Relaxed structures: Fe2CoPt9

One point defect at a time was put into Fe2CoPt9: Pt-on-Fe antisite; Co vacancy. The perfect cell has 48 atoms. Its lattice was held, and the atoms relaxed.

Fe2CoPt9 (P4/mmm), spin-polarized, not the ground state, relaxed in r2SCAN:
{"group": "P4/mmm", "cell": {"a": 3.884, "c": 11.646}, "sites": [["Co", "1a", 0, 0, 0], ["Fe", "2g", 0, 0, 0.3314], ["Pt", "1c", 0.5, 0.5, 0], ["Pt", "2e", 0, 0.5, 0.5], ["Pt", "2h", 0.5, 0.5, 0.3336], ["Pt", "4i", 0, 0.5, 0.1672]]}

Fe2CoPt9 (P4/mmm), spin-polarized, not the ground state, relaxed in PBEsol:
{"group": "P4/mmm", "cell": {"a": 3.848, "c": 11.544}, "sites": [["Co", "1a", 0, 0, 0], ["Fe", "2g", 0, 0, 0.3313], ["Pt", "1c", 0.5, 0.5, 0], ["Pt", "2e", 0, 0.5, 0.5], ["Pt", "2h", 0.5, 0.5, 0.3331], ["Pt", "4i", 0, 0.5, 0.1661]]}

A neutral Pt-on-Fe antisite in Fe2CoPt9 (P4/mmm), 48-atom cell, spin-polarized, not the ground state, relaxed in r2SCAN:
{"group": "I4mm", "cell": {"a": 7.768, "c": 23.291}, "sites": [["Co", "2a", 0, 0, 0.0001], ["Co", "2a", 0, 0, 0.4991], ["Co", "4b", 0, 0.5, 0.0007], ["Fe", "2a", 0, 0, 0.3344], ["Fe", "2a", 0, 0, 0.6656], ["Fe", "2a", 0, 0, 0.8349], ["Fe", "4b", 0, 0.5, 0.1656], ["Fe", "4b", 0, 0.5, 0.3333], ["Pt", "2a", 0, 0, 0.1666], ["Pt", "8c", 0.2455, 0.2455, 0.6667], ["Pt", "8c", 0.2496, 0.2496, 0.8337], ["Pt", "8c", 0.2497, 0.2497, 0.4995], ["Pt", "8d", 0, 0.2488, 0.7508], ["Pt", "8d", 0, 0.2489, 0.5827], ["Pt", "8d", 0, 0.25, 0.9166], ["Pt", "8d", 0, 0.2502, 0.4163], ["Pt", "8d", 0, 0.253, 0.0825], ["Pt", "8d", 0, 0.2535, 0.2511]]}

A neutral Pt-on-Fe antisite in Fe2CoPt9 (P4/mmm), 48-atom cell, spin-polarized, not the ground state, relaxed in PBEsol:
{"group": "I4mm", "cell": {"a": 7.696, "c": 23.088}, "sites": [["Co", "2a", 0, 0, 0.0002], ["Co", "2a", 0, 0, 0.4994], ["Co", "4b", 0, 0.5, 0.0008], ["Fe", "2a", 0, 0, 0.3346], ["Fe", "2a", 0, 0, 0.6654], ["Fe", "2a", 0, 0, 0.8346], ["Fe", "4b", 0, 0.5, 0.1657], ["Fe", "4b", 0, 0.5, 0.3335], ["Pt", "2a", 0, 0, 0.166], ["Pt", "8c", 0.2455, 0.2455, 0.6666], ["Pt", "8c", 0.2496, 0.2496, 0.8339], ["Pt", "8c", 0.2497, 0.2497, 0.4995], ["Pt", "8d", 0, 0.249, 0.5824], ["Pt", "8d", 0, 0.249, 0.7507], ["Pt", "8d", 0, 0.25, 0.917], ["Pt", "8d", 0, 0.2503, 0.4168], ["Pt", "8d", 0, 0.2533, 0.2511], ["Pt", "8d", 0, 0.2537, 0.0818]]}

A neutral Co vacancy in Fe2CoPt9 (P4/mmm), 48-atom cell, spin-polarized, not the ground state, relaxed in r2SCAN:
{"group": "I4/mmm", "cell": {"a": 7.768, "c": 23.291}, "sites": [["Co", "2b", 0, 0, 0.5], ["Co", "4c", 0, 0.5, 0], ["Fe", "4e", 0, 0, 0.1648], ["Fe", "4e", 0, 0, 0.3343], ["Fe", "8g", 0, 0.5, 0.1643], ["Pt", "8h", 0.2494, 0.2494, 0], ["Pt", "16m", 0.2497, 0.2497, 0.1666], ["Pt", "16n", 0, 0.2486, 0.0827], ["Pt", "16n", 0, 0.2501, 0.25], ["Pt", "16n", 0, 0.2504, 0.4167]]}

A neutral Co vacancy in Fe2CoPt9 (P4/mmm), 48-atom cell, spin-polarized, not the ground state, relaxed in PBEsol:
{"group": "I4/mmm", "cell": {"a": 7.696, "c": 23.088}, "sites": [["Co", "2b", 0, 0, 0.5], ["Co", "4c", 0, 0.5, 0], ["Fe", "4e", 0, 0, 0.1648], ["Fe", "4e", 0, 0, 0.3351], ["Fe", "8g", 0, 0.5, 0.1647], ["Pt", "8h", 0.2497, 0.2497, 0], ["Pt", "16m", 0.2494, 0.2494, 0.1664], ["Pt", "16n", 0, 0.2489, 0.0822], ["Pt", "16n", 0, 0.2501, 0.25], ["Pt", "16n", 0, 0.2507, 0.4171]]}
